Computed properties of Rh3Ag3Sb2 (P4mm)

Rh3Ag3Sb2 was derived from Co3Au3Sb2 (P4mm; itself made from Ni3Fe by substitution) by replacing Au by Ag, then replacing Co by Rh.

Structure relaxed by PBEsol in a DFT program. Relaxed separately: the machine-learned potential MACE-MPA-0.

Computing times, on virtual CPUs of a shared Intel Xeon (Granite Rapids) server
Method | k-points | One run
PBEsol | 9×9×5 | 1.9 min on 1 CPU
r2SCAN | 9×9×5 | 2.4 min on 1 CPU
MACE-MPA-0 | n/a | under 1 s on 1 CPU
One run is the wall time to compute the 8-atom cell from scratch, at fixed geometry with those k-points, plus any analysis of its bands, orbitals and charges, which differs between methods.

The density of states is a broadened average over interpolated bands, and can be 20% or more from the value at the Fermi level itself.

Tetragonal, P4mm (No. 99), with a = 4.023 Å, c = 8.235 Å
Rh 1b (1/2, 1/2, 0.990), 2c (0, 1/2, 0.753)
Sb 1a (0, 0, 0.976), 1a (0, 0, 0.541)
Ag 1b (1/2, 1/2, 0.499), 2c (0, 1/2, 0.244)

Property | Method and value
Formation energy (eV/atom) | PBEsol gives −0.060, MACE-MPA-0 gives −0.085
Volume per atom (Å³) | PBEsol gives 16.66, MACE-MPA-0 gives 17.48
Bulk modulus (GPa) | MACE-MPA-0 gives 108
Density of states at E_F (states/eV per atom) | PBEsol gives 0.57

It has no band gap in PBEsol, and the states at the Fermi level are mainly Rh d.

At 0 K, MACE-MPA-0 finds it unstable, with imaginary vibration in a supercell of 32 atoms (down to 29i cm⁻¹).